Computed properties of Li4Co (I4/m)

Li4Co was derived from Mg4Co (I4/m) by replacing Mg by Li.

How was it computed?
The geometry is from r2SCAN (our DFT code, 500 eV cutoff) under symmetry constraints. Values from the hybrid HSE06 (our DFT code) follow a separate relaxation.

Computing times, on virtual CPUs of a shared AMD EPYC server
Method | k-points | One run
r2SCAN (our DFT code) | 12×12×12 | 2.5 min on 1 CPU
r2SCAN (our DFT code, second run) | 12×12×12 | 72 s on 1 CPU
HSE06 (our DFT code) | 10×10×10 | 61 s on 8 CPUs
PBEsol+DMFT (w2dynamics) | 14×14×14 | not given
One run is the wall time to compute the 5-atom cell from scratch, at fixed geometry with those k-points, plus any analysis of its bands, orbitals and charges, which differs between methods. DMFT's k-points and times are for primitive cells, which can have fewer atoms, and one run covers its bands and all the iterations of its loop.

A machine-learned potential finds that this structure, once disturbed, distorts and gains at least 20 meV per atom. r2SCAN tends to overstate a metal's moments. HSE06 tends to make a metal's bands too wide and its moments too large, so a GGA is often nearer to measurement. The density of states is a broadened average over interpolated bands, and can be 20% or more from the value at the Fermi level itself. Bulk Li4Co was computed with parallel spins. At its relaxed geometry under PBEsol, the lower of two antiparallel starts ends within 15 meV per magnetic atom, so the true order is left open. That test may not hold for r2SCAN, which finds much larger moments.

Where are the atoms?
The crystal is tetragonal (I4/m). Its primitive cell in JSON:
{"lattice_angstrom": [[-3.9081, 3.9081, 1.3056], [3.9081, -3.9081, 1.3056], [3.9081, 3.9081, -1.3056]], "species": ["Li", "Li", "Li", "Li", "Co"], "fractional": [[0.224, 0.4111, 0.6352], [0.776, 0.5889, 0.3648], [0.5889, 0.224, 0.8129], [0.4111, 0.776, 0.1871], [0.0, 0.0, 0.0]]}

What is known of its stability?
At 0 K, r2SCAN finds no imaginary vibration at the zone centre, though PBEsol in our DFT code finds almost no stiffness against one strain. In r2SCAN it is unstable against its elements.

What does the calculation predict?
Formation energy (eV/atom): r2SCAN gives 0.213, HSE06 gives 0.107
Spin moment per atom (μB): r2SCAN gives 0.34, HSE06 gives 0.39
Volume per atom (Å³): r2SCAN gives 15.95, HSE06 gives 16.32
Density of states at E_F (states/eV per atom): r2SCAN gives 0.40, HSE06 gives 0.30

It has no band gap in r2SCAN, and the states at the Fermi level are mainly Li s and Co d. It has none in HSE06 either. AM05 in the program VASP disagrees on the density of states at E_F, giving 0.68 states/eV per atom. BEEF-vdW in the program VASP disagrees on the density of states at E_F, giving 0.63 states/eV per atom. The machine-learned potential SevenNet-l3i5 has no result, as it relaxes the crystal to another structure. Dynamical mean-field theory (PBEsol+DMFT in w2dynamics; U = 7.3 eV and J = 0.88 eV on Co d) describes the paramagnet at 600 K. Such results depend on U and J. The paramagnet is a metal whose quasiparticles are damped, so its mass enhancement is rough. It has a mass enhancement of 4.5 and unscreened d moments of up to 1.3 μB.